Relaxed structures: SnSiO4

In SnSiO4, a fraction x of the Si atoms was replaced by Ti. Every composition used one cell of 12 atoms with 2 of these sites, and the atoms and the lattice relaxed.

SnTiO4 (Pmn21), relaxed in PBE (VASP):
{"group": "Pmn2_1", "cell": {"a": 3.104, "b": 9.501, "c": 4.738}, "sites": [["O", "2a", 0, 0.0255, 0.6948], ["O", "2a", 0, 0.2112, 0.317], ["O", "2a", 0, 0.5293, 0.695], ["O", "2a", 0, 0.7334, 0.2952], ["Sn", "2a", 0, 0.3679, 0.9992], ["Ti", "2a", 0, 0.8826, 0.9987]]}
